Relaxed structures: TiRuRhZn

One point defect at a time was put into TiRuRhZn: Ti vacancy; Ti-on-Ru antisite; Zn-on-Ru antisite. The perfect cell has 32 atoms. Its lattice was held, and the atoms relaxed.

TiRuRhZn (P4mm), relaxed in PBEsol:
{"group": "P4mm", "cell": {"a": 3.042, "c": 5.908}, "sites": [["Rh", "1b", 0.5, 0.5, 0.7372], ["Ru", "1b", 0.5, 0.5, 0.2399], ["Ti", "1a", 0, 0, 0.9992], ["Zn", "1a", 0, 0, 0.4906]]}

TiRuRhZn (P4mm), relaxed in r2SCAN+D3(BJ):
{"group": "P4mm", "cell": {"a": 3.041, "c": 5.911}, "sites": [["Rh", "1b", 0.5, 0.5, 0.7369], ["Ru", "1b", 0.5, 0.5, 0.2402], ["Ti", "1a", 0, 0, 0.9991], ["Zn", "1a", 0, 0, 0.4906]]}

A neutral Ti vacancy in TiRuRhZn (P4mm), 32-atom cell, relaxed in r2SCAN:
{"group": "I4mm", "cell": {"a": 8.646, "c": 11.892}, "sites": [["Rh", "8d", 0, 0.2518, 0.8688], ["Rh", "8d", 0, 0.2529, 0.3688], ["Ru", "8d", 0, 0.2447, 0.1194], ["Ru", "8d", 0, 0.247, 0.6188], ["Ti", "2a", 0, 0, 0.4966], ["Ti", "4b", 0, 0.5, 0.0031], ["Ti", "8c", 0.243, 0.243, 0.9992], ["Zn", "2a", 0, 0, 0.2475], ["Zn", "2a", 0, 0, 0.7504], ["Zn", "4b", 0, 0.5, 0.2426], ["Zn", "8c", 0.2496, 0.2496, 0.7455]]}

A neutral Ti vacancy in TiRuRhZn (P4mm), 32-atom cell, relaxed in PBEsol:
{"group": "I4mm", "cell": {"a": 8.605, "c": 11.816}, "sites": [["Rh", "8d", 0, 0.2522, 0.869], ["Rh", "8d", 0, 0.2533, 0.3688], ["Ru", "8d", 0, 0.2437, 0.1192], ["Ru", "8d", 0, 0.2465, 0.6189], ["Ti", "2a", 0, 0, 0.4959], ["Ti", "4b", 0, 0.5, 0.0036], ["Ti", "8c", 0.2433, 0.2433, 0.999], ["Zn", "2a", 0, 0, 0.2484], ["Zn", "2a", 0, 0, 0.7511], ["Zn", "4b", 0, 0.5, 0.2421], ["Zn", "8c", 0.2497, 0.2497, 0.7455]]}

A neutral Ti vacancy in TiRuRhZn (P4mm), 32-atom cell, relaxed in r2SCAN+D3(BJ):
{"group": "I4mm", "cell": {"a": 8.603, "c": 11.822}, "sites": [["Rh", "8d", 0, 0.2517, 0.8687], ["Rh", "8d", 0, 0.2532, 0.3686], ["Ru", "8d", 0, 0.2439, 0.1194], ["Ru", "8d", 0, 0.2468, 0.619], ["Ti", "2a", 0, 0, 0.4963], ["Ti", "4b", 0, 0.5, 0.0033], ["Ti", "8c", 0.243, 0.243, 0.9991], ["Zn", "2a", 0, 0, 0.2481], ["Zn", "2a", 0, 0, 0.7508], ["Zn", "4b", 0, 0.5, 0.2423], ["Zn", "8c", 0.2497, 0.2497, 0.7456]]}

A neutral Ti-on-Ru antisite in TiRuRhZn (P4mm), 32-atom cell, relaxed in r2SCAN:
{"group": "I4mm", "cell": {"a": 8.646, "c": 11.892}, "sites": [["Rh", "2a", 0, 0, 0.3604], ["Rh", "2a", 0, 0, 0.8726], ["Rh", "4b", 0, 0.5, 0.3723], ["Rh", "8c", 0.2479, 0.2479, 0.3685], ["Ru", "2a", 0, 0, 0.6196], ["Ru", "4b", 0, 0.5, 0.1176], ["Ru", "8c", 0.241, 0.241, 0.1188], ["Ti", "2a", 0, 0, 0.1434], ["Ti", "8d", 0, 0.2483, 0.5002], ["Ti", "8d", 0, 0.2539, 0.9932], ["Zn", "8d", 0, 0.2499, 0.7432], ["Zn", "8d", 0, 0.2647, 0.249]]}

A neutral Ti-on-Ru antisite in TiRuRhZn (P4mm), 32-atom cell, relaxed in PBEsol:
{"group": "I4mm", "cell": {"a": 8.605, "c": 11.816}, "sites": [["Rh", "2a", 0, 0, 0.361], ["Rh", "2a", 0, 0, 0.8723], ["Rh", "4b", 0, 0.5, 0.3724], ["Rh", "8c", 0.2481, 0.2481, 0.3686], ["Ru", "2a", 0, 0, 0.6194], ["Ru", "4b", 0, 0.5, 0.1177], ["Ru", "8c", 0.2414, 0.2414, 0.1189], ["Ti", "2a", 0, 0, 0.1426], ["Ti", "8d", 0, 0.2483, 0.5003], ["Ti", "8d", 0, 0.2537, 0.9931], ["Zn", "8d", 0, 0.2499, 0.7433], ["Zn", "8d", 0, 0.2636, 0.2489]]}

A neutral Ti-on-Ru antisite in TiRuRhZn (P4mm), 32-atom cell, relaxed in r2SCAN+D3(BJ):
{"group": "I4mm", "cell": {"a": 8.603, "c": 11.822}, "sites": [["Rh", "2a", 0, 0, 0.3608], ["Rh", "2a", 0, 0, 0.8723], ["Rh", "4b", 0, 0.5, 0.372], ["Rh", "8c", 0.248, 0.248, 0.3683], ["Ru", "2a", 0, 0, 0.6201], ["Ru", "4b", 0, 0.5, 0.1179], ["Ru", "8c", 0.2411, 0.2411, 0.1191], ["Ti", "2a", 0, 0, 0.143], ["Ti", "8d", 0, 0.2483, 0.5001], ["Ti", "8d", 0, 0.2538, 0.9931], ["Zn", "8d", 0, 0.2499, 0.7433], ["Zn", "8d", 0, 0.2642, 0.249]]}

A neutral Zn-on-Ru antisite in TiRuRhZn (P4mm), 32-atom cell, relaxed in r2SCAN:
{"group": "I4mm", "cell": {"a": 8.646, "c": 11.892}, "sites": [["Rh", "2a", 0, 0, 0.368], ["Rh", "2a", 0, 0, 0.8739], ["Rh", "4b", 0, 0.5, 0.3701], ["Rh", "8c", 0.2479, 0.2479, 0.3686], ["Ru", "2a", 0, 0, 0.6189], ["Ru", "4b", 0, 0.5, 0.1195], ["Ru", "8c", 0.2463, 0.2463, 0.1192], ["Ti", "8d", 0, 0.2501, 0.4997], ["Ti", "8d", 0, 0.2551, 0.9956], ["Zn", "2a", 0, 0, 0.1305], ["Zn", "8d", 0, 0.2497, 0.7453], ["Zn", "8d", 0, 0.2544, 0.2458]]}

A neutral Zn-on-Ru antisite in TiRuRhZn (P4mm), 32-atom cell, relaxed in PBEsol:
{"group": "I4mm", "cell": {"a": 8.605, "c": 11.816}, "sites": [["Rh", "2a", 0, 0, 0.3682], ["Rh", "2a", 0, 0, 0.8739], ["Rh", "4b", 0, 0.5, 0.3701], ["Rh", "8c", 0.2479, 0.2479, 0.3685], ["Ru", "2a", 0, 0, 0.619], ["Ru", "4b", 0, 0.5, 0.1197], ["Ru", "8c", 0.2466, 0.2466, 0.1192], ["Ti", "8d", 0, 0.2499, 0.4997], ["Ti", "8d", 0, 0.2551, 0.9958], ["Zn", "2a", 0, 0, 0.13], ["Zn", "8d", 0, 0.2495, 0.7455], ["Zn", "8d", 0, 0.2538, 0.2455]]}

A neutral Zn-on-Ru antisite in TiRuRhZn (P4mm), 32-atom cell, relaxed in r2SCAN+D3(BJ):
{"group": "I4mm", "cell": {"a": 8.603, "c": 11.822}, "sites": [["Rh", "2a", 0, 0, 0.3679], ["Rh", "2a", 0, 0, 0.8739], ["Rh", "4b", 0, 0.5, 0.3698], ["Rh", "8c", 0.2479, 0.2479, 0.3684], ["Ru", "2a", 0, 0, 0.6192], ["Ru", "4b", 0, 0.5, 0.1198], ["Ru", "8c", 0.2463, 0.2463, 0.1195], ["Ti", "8d", 0, 0.2501, 0.4996], ["Ti", "8d", 0, 0.2549, 0.9957], ["Zn", "2a", 0, 0, 0.1304], ["Zn", "8d", 0, 0.2495, 0.7454], ["Zn", "8d", 0, 0.2539, 0.2457]]}
